Relaxed structures: OsAs2

Biaxial strain was applied to OsAs2 in the (010) plane. Positive strain is tensile. The atoms and the rest of the lattice relaxed, so that the only stress is the imposed one.

OsAs2 (Pnnm), relaxed in LDA (SIESTA):
{"group": "Pnnm", "cell": {"a": 5.433, "b": 6.193, "c": 3.008}, "sites": [["As", "4g", 0.1699, 0.3643, 0], ["Os", "2a", 0, 0, 0]]}

OsAs2 (Pnnm), +0.5% biaxial strain in the (010) plane, relaxed in PBEsol (VASP):
{"group": "Pnnm", "cell": {"a": 5.455, "b": 6.182, "c": 3.025}, "sites": [["As", "4g", 0.1713, 0.3652, 0], ["Os", "2a", 0, 0, 0]]}

OsAs2 (Pnnm), +0.5% biaxial strain in the (010) plane, relaxed in PBE (GPAW):
{"group": "Pnnm", "cell": {"a": 5.501, "b": 6.238, "c": 3.062}, "sites": [["As", "4g", 0.1718, 0.3654, 0], ["Os", "2a", 0, 0, 0]]}

OsAs2 (Pnnm), +0.5% biaxial strain in the (010) plane, relaxed in LDA (SIESTA):
{"group": "Pnnm", "cell": {"a": 5.46, "b": 6.182, "c": 3.023}, "sites": [["As", "4g", 0.1708, 0.3647, 0], ["Os", "2a", 0, 0, 0]]}

OsAs2 (Pnnm), +1% biaxial strain in the (010) plane, relaxed in PBEsol (VASP):
{"group": "Pnnm", "cell": {"a": 5.482, "b": 6.17, "c": 3.04}, "sites": [["As", "4g", 0.1721, 0.3655, 0], ["Os", "2a", 0, 0, 0]]}

OsAs2 (Pnnm), +1% biaxial strain in the (010) plane, relaxed in PBE (GPAW):
{"group": "Pnnm", "cell": {"a": 5.528, "b": 6.227, "c": 3.077}, "sites": [["As", "4g", 0.1726, 0.3657, 0], ["Os", "2a", 0, 0, 0]]}

OsAs2 (Pnnm), +1% biaxial strain in the (010) plane, relaxed in LDA (SIESTA):
{"group": "Pnnm", "cell": {"a": 5.487, "b": 6.17, "c": 3.038}, "sites": [["As", "4g", 0.1717, 0.365, 0], ["Os", "2a", 0, 0, 0]]}

OsAs2 (Pnnm), +1.5% biaxial strain in the (010) plane, relaxed in PBEsol (VASP):
{"group": "Pnnm", "cell": {"a": 5.509, "b": 6.159, "c": 3.055}, "sites": [["As", "4g", 0.173, 0.3658, 0], ["Os", "2a", 0, 0, 0]]}

OsAs2 (Pnnm), +1.5% biaxial strain in the (010) plane, relaxed in PBE (GPAW):
{"group": "Pnnm", "cell": {"a": 5.555, "b": 6.216, "c": 3.092}, "sites": [["As", "4g", 0.1735, 0.366, 0], ["Os", "2a", 0, 0, 0]]}

OsAs2 (Pnnm), +1.5% biaxial strain in the (010) plane, relaxed in r2SCAN (GPAW):
{"group": "Pnnm", "cell": {"a": 5.495, "b": 6.167, "c": 3.083}, "sites": [["As", "4g", 0.1734, 0.367, 0], ["Os", "2a", 0, 0, 0]]}

OsAs2 (Pnnm), +1.5% biaxial strain in the (010) plane, relaxed in LDA (SIESTA):
{"group": "Pnnm", "cell": {"a": 5.514, "b": 6.159, "c": 3.053}, "sites": [["As", "4g", 0.1725, 0.3654, 0], ["Os", "2a", 0, 0, 0]]}

OsAs2 (Pnnm), +1.5% biaxial strain in the (010) plane, other dimensions held, relaxed in PBEsol (VASP):
{"group": "Pnnm", "cell": {"a": 5.509, "b": 6.194, "c": 3.055}, "sites": [["As", "4g", 0.1728, 0.3655, 0], ["Os", "2a", 0, 0, 0]]}

OsAs2 (Pnnm), +1.5% biaxial strain in the (010) plane, other dimensions held, relaxed in PBE (GPAW):
{"group": "Pnnm", "cell": {"a": 5.555, "b": 6.25, "c": 3.092}, "sites": [["As", "4g", 0.1733, 0.3657, 0], ["Os", "2a", 0, 0, 0]]}

OsAs2 (Pnnm), +1.5% biaxial strain in the (010) plane, other dimensions held, relaxed in LDA (SIESTA):
{"group": "Pnnm", "cell": {"a": 5.514, "b": 6.193, "c": 3.053}, "sites": [["As", "4g", 0.1723, 0.365, 0], ["Os", "2a", 0, 0, 0]]}
